Relaxed structures from a DFT study of interstitial B in C (Fd-3m)

They can include metastable forms and reference structures, such as a clean host or a free molecule. Learned potentials proposed many of the starting structures, and made any amorphous part.

A periodic cell (BC280, charge +1), relaxed in r2SCAN:
281
Lattice="0 -7.1195 10.6792 -7.1195 -10.6792 0 10.6792 0 -7.1195" pbc="T T T"
C 4.008 -9.598 -6.672
C 9.289 -1.417 -6.685
C 4.911 -7.507 -5.768
C 6.68 -5.77 -5.781
C 8.451 -4.016 -5.782
C 8.458 -0.451 -5.8
C 3.071 -9.156 -5.735
C 2.243 -10.227 -4.913
C 5.793 -6.645 -4.884
C 7.566 -4.893 -4.891
C 5.784 -3.11 -4.892
C 9.34 -3.137 -4.887
C 7.567 -1.335 -4.896
C 4.013 -8.366 -4.843
C 3.13 -11.129 -4.009
C 1.34 -9.339 -4.011
C 4.89 -9.337 -4.006
C 6.675 -7.558 -4.003
C 3.114 -7.521 -3.975
C 4.897 -5.765 -3.996
C 6.676 -3.999 -4.002
C 4.894 -2.222 -4.002
C 8.456 -2.227 -4.006
C 6.676 -0.443 -4.006
C 2.227 -12.014 -3.118
C 0.449 -10.232 -3.119
C 4.007 -10.231 -3.118
C 5.786 -8.451 -3.116
C 2.227 -8.446 -3.113
C 0.445 -6.675 -3.117
C 4.006 -6.651 -3.098
C 7.565 -6.673 -3.112
C 2.226 -4.894 -3.114
C 5.787 -4.885 -3.11
C 4.006 -3.111 -3.112
C 7.566 -3.112 -3.114
C 5.785 -1.333 -3.114
C 3.117 -12.906 -2.224
C -2.226 -11.122 -2.223
C 1.337 -11.121 -2.229
C 4.897 -11.123 -2.229
C -0.443 -9.343 -2.227
C 3.115 -9.34 -2.228
C 1.334 -7.563 -2.224
C 4.895 -7.559 -2.223
C -0.444 -5.79 -2.228
C 3.117 -5.776 -2.215
C 6.675 -5.782 -2.224
C 1.336 -4.017 -2.23
C 4.897 -4 -2.221
C 8.454 -4.004 -2.224
C 3.115 -2.227 -2.222
C 6.676 -2.222 -2.225
C 2.223 -13.792 -1.336
C 0.446 -12.011 -1.338
C 4.005 -12.008 -1.342
C -1.334 -10.233 -1.336
C 2.225 -10.23 -1.339
C 5.784 -10.233 -1.338
C 0.445 -8.453 -1.336
C 4.005 -8.453 -1.337
C 7.563 -8.456 -1.338
C -3.111 -8.447 -1.333
C -1.333 -6.675 -1.336
C 2.226 -6.675 -1.333
C 5.786 -6.675 -1.335
C 0.446 -4.905 -1.337
C 4.01 -4.895 -1.329
C 7.565 -4.893 -1.334
C 2.233 -3.137 -1.339
C 5.787 -3.112 -1.334
C 4.004 -1.335 -1.332
C 4.895 -12.893 -0.456
C 3.113 -11.118 -0.451
C 1.348 -2.272 -0.456
C 3.114 -14.68 -0.447
C 1.334 -12.9 -0.447
C -4.007 -11.128 -0.43
C -0.443 -11.121 -0.446
C -2.223 -9.342 -0.445
C 1.335 -9.342 -0.447
C 4.894 -9.343 -0.449
C -0.444 -7.565 -0.446
C 3.116 -7.565 -0.446
C 6.672 -7.566 -0.449
C -3.974 -7.522 -0.447
C -2.217 -5.778 -0.446
C 1.337 -5.791 -0.444
C 4.899 -5.788 -0.444
C 8.454 -5.785 -0.445
C -0.444 -4.02 -0.448
C 3.123 -4.018 -0.442
C 6.676 -4.004 -0.445
C 4.899 -2.227 -0.442
C 0.444 -13.79 0.443
C 4.002 -13.77 0.427
C -1.333 -12.012 0.444
C 2.222 -12.003 0.439
C 5.784 -12.008 0.439
B -6.682 -10.92 0.437
C -3.114 -10.232 0.447
C 0.444 -10.229 0.443
C 4.003 -10.23 0.44
C -1.334 -8.453 0.445
C 2.225 -8.454 0.444
C 5.783 -8.456 0.441
C -3.098 -6.653 0.446
C 0.446 -6.678 0.446
C 4.007 -6.678 0.445
C 7.561 -6.679 0.439
C -1.331 -4.899 0.446
C 2.229 -4.906 0.447
C 5.793 -4.902 0.445
C 9.342 -4.892 0.445
C 0.448 -3.142 0.446
C 4.026 -3.139 0.448
C -4.842 -8.366 0.454
C 2.28 -1.413 0.454
C 1.333 -14.678 1.333
C -3.968 -12.95 1.341
C -0.445 -12.901 1.335
C 3.111 -12.885 1.324
C -2.223 -11.124 1.337
C 1.333 -11.116 1.332
C 4.892 -11.118 1.33
C -4.003 -9.337 1.329
C -0.445 -9.341 1.334
C 3.115 -9.342 1.332
C 6.669 -9.348 1.33
C -2.222 -7.56 1.335
C 1.335 -7.566 1.335
C 4.895 -7.568 1.334
C 8.444 -7.569 1.323
C -0.444 -5.791 1.337
C 3.118 -5.792 1.337
C 6.678 -5.79 1.334
C 10.238 -5.781 1.336
C 1.34 -4.023 1.34
C 4.907 -4.019 1.336
C -0.455 -2.272 1.347
C -5.684 -11.304 1.435
C 3.994 -15.488 2.175
C -1.332 -13.797 2.224
C 2.214 -13.763 2.213
C -3.106 -12.022 2.227
C 0.441 -12.004 2.221
C 4.002 -12.001 2.219
C -4.888 -10.245 2.229
C -1.335 -10.23 2.225
C 2.224 -10.228 2.223
C 5.781 -10.235 2.222
C -3.115 -8.45 2.227
C 0.445 -8.453 2.225
C 4.005 -8.455 2.225
C 7.555 -8.465 2.22
C -1.334 -6.677 2.228
C 2.226 -6.68 2.227
C 5.786 -6.678 2.224
C 9.337 -6.691 2.217
C 0.447 -4.907 2.229
C 4.011 -4.905 2.227
C 7.566 -4.894 2.222
C 2.235 -3.142 2.235
C -6.665 -12.093 2.279
C 1.335 -16.461 3.12
C -0.446 -14.683 3.114
C 3.096 -14.628 3.097
C -2.221 -12.908 3.116
C 1.326 -12.885 3.111
C 4.893 -12.888 3.111
C -3.995 -11.126 3.123
C -0.448 -11.119 3.113
C 3.113 -11.115 3.112
C 6.664 -11.132 3.113
C 8.418 -9.391 3.11
C -2.225 -9.343 3.115
C 1.334 -9.342 3.115
C 4.894 -9.343 3.113
C -0.444 -7.566 3.117
C 3.116 -7.566 3.116
C 6.673 -7.568 3.112
C -2.225 -5.786 3.118
C 1.337 -5.793 3.119
C 4.897 -5.791 3.116
C -0.445 -4.021 3.123
C 3.121 -4.021 3.121
C -5.779 -12.951 3.151
C -1.334 -15.577 4.004
C 2.175 -15.489 3.993
C -3.112 -13.8 4.006
C 0.428 -13.773 4
C 4.002 -13.762 4.004
C -4.891 -12.023 4.011
C -1.339 -12.01 4.004
C 2.221 -12 4.003
C 5.78 -12.009 4.005
C 7.545 -10.258 4.004
C -3.112 -10.235 4.007
C 0.443 -10.23 4.004
C 4.004 -10.229 4.004
C -1.335 -8.454 4.005
C 2.225 -8.454 4.006
C 5.784 -8.455 4.005
C 0.446 -6.679 4.008
C 4.006 -6.679 4.007
C 7.565 -6.676 4.002
C -1.335 -4.901 4.01
C 2.227 -4.906 4.011
C 0.447 -3.141 4.025
C -0.445 -16.464 4.894
C -2.224 -14.688 4.895
C 1.306 -14.644 4.895
C -4.001 -12.909 4.897
C -0.454 -12.897 4.891
C 3.111 -12.883 4.897
C -2.226 -11.124 4.894
C 1.332 -11.117 4.893
C 4.894 -11.116 4.896
C -4.006 -9.344 4.892
C -0.447 -9.343 4.894
C 3.115 -9.342 4.895
C 6.673 -9.346 4.893
C -2.226 -7.565 4.895
C 1.335 -7.567 4.897
C 4.894 -7.566 4.896
C -0.445 -5.789 4.899
C 3.116 -5.791 4.899
C 1.336 -4.02 4.907
C -3.114 -15.577 5.785
C 0.441 -15.568 5.781
C -4.893 -13.797 5.786
C -1.337 -13.795 5.782
C 2.218 -13.771 5.789
C -3.114 -12.017 5.784
C 0.441 -12.014 5.778
C 4.005 -12 5.788
C -1.336 -10.237 5.781
C 2.225 -10.23 5.785
C 0.444 -8.456 5.785
C 4.004 -8.454 5.788
C -1.336 -6.677 5.786
C 2.224 -6.678 5.789
C 5.785 -6.675 5.785
C 0.444 -4.902 5.792
C -2.225 -16.464 6.677
C -4.002 -14.685 6.674
C -0.447 -14.683 6.674
C -2.226 -12.908 6.673
C 1.332 -12.896 6.675
C -4.005 -11.123 6.67
C -0.447 -11.135 6.663
C 3.114 -11.118 6.677
C -2.228 -9.348 6.668
C 1.333 -9.347 6.673
C -0.448 -7.568 6.674
C 3.113 -7.565 6.679
C 1.335 -5.788 6.68
C 0.444 -10.259 7.545
C -3.118 -17.353 7.569
C -4.896 -15.569 7.563
C -1.334 -15.574 7.564
C -3.115 -13.795 7.563
C -1.336 -12.022 7.559
C -3.116 -10.237 7.56
C -1.338 -8.465 7.555
C 2.224 -8.456 7.569
C 0.442 -6.677 7.568
C -5.784 -14.643 8.424
C -4.003 -12.896 8.448
C -2.229 -11.135 8.447
C -0.449 -9.392 8.417
C -4.009 -16.46 8.461
C -2.222 -14.683 8.453
C 1.32 -7.571 8.459
C -4.89 -13.772 9.336
C -3.116 -12.015 9.341
C -1.343 -10.26 9.335
C 0.435 -8.536 9.289
C -4.912 -17.347 9.364
C -0.551 -7.751 10.127
C -5.734 -16.275 10.191

A periodic cell (BC280, charge -1), relaxed in r2SCAN:
281
Lattice="0 -7.1195 10.6792 -7.1195 -10.6792 0 10.6792 0 -7.1195" pbc="T T T"
B 3.954 -10.229 -6.665
C 5.123 -8.499 -6.667
C 9.327 -1.343 -6.686
C 6.668 -5.828 -5.806
C 8.455 -4.013 -5.788
C 8.441 -0.453 -5.785
C 3.037 -9.328 -5.736
C 4.66 -7.58 -5.693
C 2.192 -10.235 -4.882
C 5.755 -6.729 -4.914
C 7.56 -4.918 -4.902
C 5.781 -3.127 -4.897
C 9.348 -3.113 -4.898
C 7.559 -1.344 -4.898
C 3.874 -8.446 -4.802
C 3.113 -11.12 -4.007
C 1.315 -9.352 -3.99
C 4.882 -9.33 -3.996
C 6.683 -7.584 -4.001
C 4.884 -5.803 -4.008
C 6.671 -4.019 -4.013
C 4.894 -2.23 -4.004
C 8.454 -2.229 -4.009
C 6.673 -0.451 -4.006
C 3.052 -7.559 -3.942
C 2.229 -12.016 -3.119
C 0.442 -10.24 -3.11
C 4.005 -10.234 -3.112
C 2.19 -8.454 -3.08
C 5.782 -8.457 -3.107
C 0.446 -6.671 -3.111
C 3.986 -6.674 -3.097
C 7.562 -6.678 -3.116
C 2.223 -4.888 -3.107
C 5.775 -4.905 -3.123
C 4.002 -3.111 -3.111
C 7.563 -3.122 -3.123
C 5.785 -1.339 -3.117
C 3.117 -12.904 -2.23
C -2.218 -11.123 -2.224
C 1.34 -11.13 -2.226
C 4.896 -11.123 -2.224
C -0.431 -9.35 -2.227
C 3.109 -9.346 -2.216
C 1.322 -7.564 -2.205
C 4.888 -7.565 -2.219
C -0.433 -5.779 -2.223
C 3.111 -5.778 -2.214
C 6.666 -5.787 -2.233
C 1.339 -3.995 -2.219
C 4.891 -4.005 -2.227
C 8.452 -4.006 -2.233
C 3.115 -2.211 -2.217
C 6.675 -2.229 -2.229
C -3.004 -8.458 -1.413
C 7.551 -4.896 -1.351
C 2.226 -13.796 -1.344
C 0.454 -12.022 -1.338
C 4.008 -12.015 -1.338
C -1.306 -10.244 -1.338
C 2.228 -10.239 -1.331
C 5.786 -10.238 -1.33
C 0.449 -8.455 -1.325
C 4.002 -8.458 -1.329
C 7.563 -8.455 -1.331
C -1.307 -6.671 -1.343
C 2.224 -6.671 -1.325
C 5.777 -6.676 -1.336
C 0.454 -4.886 -1.331
C 4.001 -4.889 -1.331
C 2.226 -3.1 -1.328
C 5.781 -3.114 -1.339
C 4.002 -1.313 -1.327
C 3.108 -14.685 -0.459
C 4.896 -12.903 -0.451
C -2.165 -9.357 -0.458
C -3.802 -7.59 -0.531
C 8.431 -5.783 -0.467
C 6.667 -4.005 -0.452
C 1.338 -12.91 -0.45
C -4.007 -11.084 -0.421
C -0.426 -11.135 -0.447
C 3.117 -11.13 -0.444
C 4.893 -9.351 -0.441
C 1.342 -9.348 -0.44
C -0.427 -7.562 -0.44
C 3.116 -7.565 -0.44
C 6.665 -7.566 -0.447
C -2.185 -5.77 -0.447
C 1.342 -5.777 -0.439
C 4.891 -5.783 -0.445
C -0.433 -3.992 -0.443
C 3.118 -3.994 -0.441
C 1.338 -2.203 -0.441
C 4.897 -2.218 -0.443
C 0.442 -13.8 0.438
C 4.005 -13.79 0.43
C -1.311 -12.027 0.448
C 2.229 -12.02 0.444
C 5.789 -12.027 0.45
C 0.46 -10.24 0.448
C 4.006 -10.245 0.449
C -4.277 -8.495 0.446
C 2.231 -8.457 0.449
C 5.781 -8.46 0.446
C -3.042 -6.665 0.428
C 0.459 -6.67 0.45
C 4.005 -6.675 0.447
C 7.55 -6.678 0.435
C -1.312 -4.884 0.444
C 2.23 -4.886 0.449
C 5.78 -4.895 0.443
C 9.307 -4.898 0.407
C 0.454 -3.099 0.446
C 4.01 -3.108 0.448
C -3.031 -10.258 0.47
C -1.299 -8.456 0.451
C 2.237 -1.315 0.457
C 1.316 -14.687 1.32
C -3.993 -12.894 1.335
C -0.437 -12.912 1.332
C 3.111 -12.912 1.332
C -5.746 -11.104 1.343
C -2.176 -11.146 1.343
C 1.342 -11.13 1.336
C 4.896 -11.141 1.341
C 3.119 -9.35 1.338
C 6.669 -9.353 1.336
C -0.42 -9.348 1.343
C 1.347 -7.563 1.34
C 4.893 -7.568 1.336
C 8.434 -7.567 1.324
C -0.425 -5.775 1.34
C 3.118 -5.781 1.337
C 6.666 -5.787 1.33
C 10.168 -5.78 1.275
C 1.343 -3.993 1.337
C 4.896 -4.002 1.334
C -0.441 -2.213 1.331
C -3.784 -9.351 1.444
C -2.166 -7.558 1.357
C 3.891 -15.555 2.115
C -1.334 -13.794 2.225
C 2.195 -13.79 2.215
C -6.658 -11.998 2.224
C -3.099 -12.01 2.229
C 0.447 -12.015 2.226
C 4.008 -12.039 2.231
C -4.856 -10.206 2.23
C -1.302 -10.238 2.243
C 2.232 -10.242 2.227
C 5.782 -10.249 2.227
C 0.463 -8.456 2.232
C 4.007 -8.461 2.226
C 7.554 -8.463 2.222
C -1.303 -6.668 2.233
C 2.233 -6.673 2.227
C 5.78 -6.678 2.223
C 9.314 -6.684 2.204
C 0.457 -4.886 2.226
C 4.007 -4.892 2.225
C 7.552 -4.898 2.22
C 2.233 -3.104 2.225
C -3.002 -8.457 2.308
C 1.317 -16.469 3.109
C -0.451 -14.684 3.113
C 3.054 -14.675 3.091
C -5.78 -12.896 3.115
C -2.22 -12.902 3.118
C 1.32 -12.899 3.112
C 4.895 -12.947 3.135
C -3.987 -11.109 3.127
C -0.431 -11.124 3.123
C 3.116 -11.135 3.118
C 6.671 -11.144 3.116
C 4.894 -9.355 3.116
C 8.441 -9.357 3.116
C 1.347 -9.347 3.121
C -0.421 -7.562 3.127
C 3.12 -7.567 3.117
C 6.667 -7.571 3.113
C -2.22 -5.79 3.113
C 1.345 -5.78 3.116
C 4.894 -5.785 3.114
C -0.44 -4.001 3.113
C 3.12 -3.999 3.114
C -2.16 -9.341 3.17
C -1.336 -15.576 4.003
C 2.187 -15.57 4.01
C -3.11 -13.792 4.005
C 0.432 -13.788 4.005
C 3.921 -13.778 4.021
C -4.886 -12.007 4.006
C -1.331 -12.011 4.01
C 2.205 -12.005 4.009
C 5.781 -12.043 4.005
C -3.094 -10.231 4.024
C 0.454 -10.231 4.015
C 4.006 -10.246 4.006
C 7.557 -10.25 4.003
C -1.297 -8.454 4.037
C 2.233 -8.457 4.008
C 5.782 -8.464 4.003
C 0.459 -6.672 4.008
C 4.008 -6.677 4.004
C 7.555 -6.681 4.001
C -1.333 -4.895 4
C 2.232 -4.891 4.004
C 0.451 -3.112 4.003
C -0.448 -16.468 4.892
C -2.222 -14.683 4.893
C 1.313 -14.677 4.892
C -4 -12.901 4.894
C -0.449 -12.899 4.895
C 3.071 -12.886 4.901
C -2.217 -11.123 4.906
C 1.331 -11.117 4.901
C 4.893 -11.14 4.896
C 6.669 -9.356 4.894
C -4.002 -9.346 4.902
C -0.425 -9.341 4.915
C 3.12 -9.35 4.897
C -2.221 -7.566 4.898
C 1.345 -7.564 4.899
C 4.896 -7.571 4.893
C -0.443 -5.785 4.891
C 3.12 -5.784 4.893
C 1.339 -4.003 4.891
C -3.109 -15.575 5.78
C 0.442 -15.574 5.781
C -4.89 -13.793 5.781
C -1.332 -13.792 5.782
C 2.194 -13.787 5.801
C -3.11 -12.015 5.788
C 0.439 -12.009 5.79
C 3.994 -12.021 5.786
C -1.328 -10.233 5.795
C 2.226 -10.232 5.79
C 0.457 -8.454 5.794
C 4.007 -8.458 5.784
C -1.339 -6.673 5.78
C 2.231 -6.674 5.783
C 5.785 -6.68 5.78
C 0.447 -4.894 5.778
C -2.214 -16.466 6.665
C -4 -14.684 6.668
C -0.432 -14.684 6.662
C -2.22 -12.903 6.673
C 1.325 -12.896 6.682
C -4.003 -11.13 6.679
C -0.443 -11.121 6.681
C 3.113 -11.123 6.68
C -2.225 -9.345 6.678
C 1.341 -9.34 6.684
C -0.447 -7.564 6.67
C 3.12 -7.564 6.674
C 1.335 -5.785 6.667
C -1.302 -15.575 7.538
C -3.106 -17.353 7.557
C -4.891 -15.573 7.553
C -3.099 -13.801 7.556
C -1.331 -12.014 7.567
C -3.115 -10.238 7.567
C 0.446 -10.231 7.568
C -1.339 -8.454 7.563
C 2.225 -8.444 7.571
C 0.432 -6.669 7.551
C -3.982 -16.453 8.437
C -5.803 -14.688 8.43
C -2.164 -14.689 8.408
C -3.998 -12.926 8.459
C -2.224 -11.127 8.455
C -0.444 -9.344 8.451
C 1.331 -7.547 8.453
C -4.91 -17.298 9.344
C -3.107 -12.024 9.346
C -1.335 -10.234 9.345
C 0.433 -8.446 9.341
C -4.876 -13.847 9.358
C -5.965 -16.409 10.064
C -0.491 -7.586 10.206

A periodic cell (BC280, charge -2, atomic moments summing to 0.6 μB), relaxed in r2SCAN:
281
Lattice="0 -7.1195 10.6792 -7.1195 -10.6792 0 10.6792 0 -7.1195" pbc="T T T"
B 3.922 -10.266 -6.679
C 5.13 -8.477 -6.674
C 9.314 -1.359 -6.687
C 6.676 -5.818 -5.81
C 8.458 -4.01 -5.787
C 8.438 -0.456 -5.785
C 3.035 -9.333 -5.746
C 4.646 -7.538 -5.738
C 2.192 -10.234 -4.885
C 5.758 -6.729 -4.941
C 7.562 -4.914 -4.904
C 5.78 -3.124 -4.896
C 9.349 -3.115 -4.897
C 7.557 -1.343 -4.897
C 3.884 -8.438 -4.833
C 3.115 -11.121 -4.011
C 1.316 -9.352 -3.993
C 4.89 -9.327 -4.022
C 3.059 -7.558 -3.958
C 6.679 -7.592 -4.027
C 4.884 -5.798 -4.017
C 6.673 -4.017 -4.014
C 4.894 -2.227 -4.002
C 8.456 -2.229 -4.009
C 6.673 -0.45 -4.003
C 2.231 -12.016 -3.12
C 0.444 -10.238 -3.11
C 4.009 -10.23 -3.126
C 2.196 -8.452 -3.09
C 5.783 -8.458 -3.125
C 0.447 -6.669 -3.113
C 3.989 -6.673 -3.108
C 7.56 -6.684 -3.13
C 2.224 -4.888 -3.111
C 5.776 -4.905 -3.128
C 4.002 -3.111 -3.111
C 7.565 -3.122 -3.122
C 5.785 -1.337 -3.114
C 3.12 -12.905 -2.229
C -2.218 -11.121 -2.219
C 1.343 -11.13 -2.227
C 4.899 -11.122 -2.231
C -0.43 -9.349 -2.226
C 3.114 -9.345 -2.225
C 1.327 -7.563 -2.211
C 4.89 -7.566 -2.231
C -0.43 -5.778 -2.224
C 3.114 -5.779 -2.22
C 6.667 -5.791 -2.241
C 1.341 -3.995 -2.221
C 4.893 -4.006 -2.23
C 8.455 -4.008 -2.233
C 3.117 -2.212 -2.216
C 6.678 -2.229 -2.228
C -3.016 -8.443 -1.387
C 7.553 -4.9 -1.353
C 2.23 -13.798 -1.342
C 0.458 -12.022 -1.338
C 4.012 -12.015 -1.339
C -1.304 -10.241 -1.335
C 2.233 -10.239 -1.336
C 5.788 -10.237 -1.337
C 0.453 -8.454 -1.328
C 4.005 -8.457 -1.337
C 7.563 -8.455 -1.339
C -1.302 -6.665 -1.341
C 2.226 -6.671 -1.33
C 5.778 -6.678 -1.344
C 0.458 -4.884 -1.332
C 4.003 -4.89 -1.335
C 2.228 -3.102 -1.329
C 5.784 -3.117 -1.34
C 4.004 -1.317 -1.325
C 3.112 -14.688 -0.452
C -2.162 -9.357 -0.452
C 6.666 -7.567 -0.453
C -3.789 -7.546 -0.488
C 8.434 -5.786 -0.467
C 6.671 -4.009 -0.454
C 1.342 -12.913 -0.45
C 4.899 -12.906 -0.446
C -4 -11.093 -0.419
C -0.421 -11.136 -0.447
C 3.12 -11.13 -0.447
C 4.895 -9.35 -0.447
C 1.346 -9.348 -0.444
C -0.422 -7.561 -0.441
C 3.118 -7.565 -0.445
C -2.167 -5.751 -0.443
C 1.346 -5.777 -0.441
C 4.893 -5.785 -0.45
C -0.426 -3.987 -0.442
C 3.12 -3.997 -0.443
C 1.341 -2.207 -0.441
C 4.902 -2.223 -0.444
C 0.447 -13.806 0.437
C 4.01 -13.796 0.443
C -1.301 -12.037 0.448
C 2.232 -12.021 0.444
C 0.464 -10.241 0.446
C 4.008 -10.243 0.445
C -1.293 -8.455 0.45
C 2.234 -8.457 0.446
C 5.781 -8.46 0.441
C 0.464 -6.668 0.448
C 4.007 -6.676 0.443
C 7.55 -6.681 0.432
C -3.023 -6.637 0.426
C -1.301 -4.874 0.442
C 2.233 -4.887 0.447
C 5.782 -4.898 0.44
C 9.314 -4.903 0.414
C 0.458 -3.099 0.445
C 4.013 -3.112 0.447
C 5.791 -12.025 0.451
C -3.018 -10.279 0.468
C -4.252 -8.45 0.474
C 2.238 -1.321 0.456
C 1.319 -14.692 1.321
C -3.99 -12.899 1.333
C -0.43 -12.919 1.33
C 3.113 -12.913 1.334
C -2.162 -11.16 1.336
C -5.754 -11.117 1.338
C 1.345 -11.13 1.335
C 4.896 -11.137 1.338
C 6.668 -9.352 1.333
C -0.417 -9.348 1.34
C 3.12 -9.349 1.335
C 1.349 -7.563 1.338
C 4.893 -7.568 1.333
C 8.432 -7.57 1.323
C -0.42 -5.774 1.339
C 3.121 -5.782 1.335
C 6.666 -5.789 1.328
C 10.175 -5.785 1.289
C 1.346 -3.994 1.337
C 4.898 -4.005 1.332
C -0.443 -2.218 1.331
C -3.778 -9.384 1.395
C -2.161 -7.556 1.351
C 3.904 -15.575 2.148
C -1.33 -13.799 2.224
C 2.196 -13.793 2.215
C -6.657 -12.003 2.222
C -3.093 -12.016 2.225
C 0.45 -12.018 2.224
C 4.007 -12.032 2.229
C -4.852 -10.212 2.207
C -1.298 -10.242 2.237
C 2.233 -10.239 2.226
C 5.782 -10.247 2.225
C 0.465 -8.455 2.231
C 4.007 -8.46 2.225
C 7.552 -8.466 2.221
C -1.299 -6.67 2.23
C 2.235 -6.673 2.227
C 5.78 -6.68 2.222
C 9.31 -6.694 2.208
C 0.46 -4.887 2.226
C 4.009 -4.894 2.225
C 7.553 -4.902 2.219
C 2.236 -3.107 2.225
C -3.011 -8.474 2.284
C 1.315 -16.473 3.11
C -0.45 -14.687 3.112
C 3.052 -14.675 3.094
C -5.779 -12.9 3.115
C -2.217 -12.905 3.116
C 1.32 -12.899 3.111
C 4.889 -12.934 3.133
C -3.985 -11.112 3.115
C -0.429 -11.125 3.12
C 3.114 -11.129 3.117
C 6.669 -11.143 3.116
C 4.893 -9.353 3.115
C 8.434 -9.364 3.117
C 1.347 -9.344 3.12
C -0.419 -7.562 3.126
C 3.121 -7.566 3.117
C 6.666 -7.573 3.113
C -2.219 -5.792 3.11
C 1.347 -5.78 3.118
C 4.895 -5.786 3.115
C -0.438 -4.003 3.114
C 3.121 -4.002 3.115
C -2.158 -9.344 3.16
C -1.336 -15.577 4.005
C 2.186 -15.572 4.009
C -3.108 -13.794 4.006
C 0.431 -13.789 4.004
C 3.901 -13.754 4.016
C -4.883 -12.008 4.001
C -1.33 -12.011 4.007
C 2.198 -11.995 4.008
C 5.78 -12.037 4.004
C 7.554 -10.252 4.002
C -3.093 -10.233 4.015
C 0.452 -10.228 4.013
C 4.005 -10.242 4.006
C -1.299 -8.456 4.031
C 2.233 -8.455 4.01
C 5.78 -8.463 4.004
C 0.46 -6.672 4.01
C 4.008 -6.677 4.007
C 7.552 -6.684 4.002
C -1.331 -4.897 3.999
C 2.234 -4.893 4.007
C 0.454 -3.114 4.005
C -0.449 -16.469 4.894
C -2.222 -14.684 4.896
C 1.312 -14.677 4.89
C -3.999 -12.902 4.894
C -0.449 -12.899 4.894
C 3.06 -12.871 4.895
C -2.218 -11.123 4.901
C 1.326 -11.111 4.899
C 4.891 -11.136 4.895
C 6.668 -9.356 4.895
C -4.002 -9.346 4.891
C -0.426 -9.338 4.912
C 3.118 -9.346 4.899
C -2.221 -7.567 4.891
C 1.345 -7.562 4.902
C 4.895 -7.569 4.896
C -0.441 -5.785 4.893
C 3.121 -5.784 4.898
C 1.34 -4.005 4.896
C -3.109 -15.575 5.787
C 0.441 -15.574 5.781
C -4.888 -13.794 5.785
C -1.331 -13.793 5.784
C 2.193 -13.783 5.795
C -3.109 -12.015 5.787
C 0.438 -12.007 5.788
C 3.991 -12.015 5.783
C -1.329 -10.233 5.791
C 2.225 -10.229 5.791
C 0.456 -8.453 5.796
C 4.006 -8.455 5.789
C -1.339 -6.675 5.778
C 2.232 -6.673 5.79
C 5.784 -6.679 5.785
C 0.449 -4.896 5.784
C -2.216 -16.464 6.674
C -3.999 -14.685 6.677
C -0.433 -14.685 6.664
C -2.22 -12.904 6.675
C 1.325 -12.895 6.68
C -4.002 -11.129 6.676
C -0.444 -11.121 6.678
C 3.113 -11.12 6.678
C -2.227 -9.344 6.673
C 1.341 -9.337 6.685
C -0.447 -7.564 6.673
C 3.119 -7.56 6.684
C 1.337 -5.785 6.677
C -1.303 -15.571 7.545
C -3.11 -17.347 7.572
C -4.891 -15.572 7.569
C -3.098 -13.8 7.563
C -1.33 -12.014 7.567
C -3.115 -10.237 7.564
C 0.446 -10.232 7.567
C -1.34 -8.456 7.561
C 2.224 -8.443 7.577
C 0.433 -6.671 7.56
C -2.164 -14.686 8.419
C -3.989 -16.444 8.466
C -5.794 -14.695 8.454
C -3.996 -12.922 8.466
C -2.222 -11.126 8.454
C -0.444 -9.346 8.45
C 1.329 -7.55 8.464
C -3.102 -12.018 9.347
C -1.335 -10.235 9.343
C 0.428 -8.454 9.343
C -4.912 -17.298 9.37
C -4.868 -13.838 9.374
C -5.999 -16.475 10.122
C -0.513 -7.614 10.212
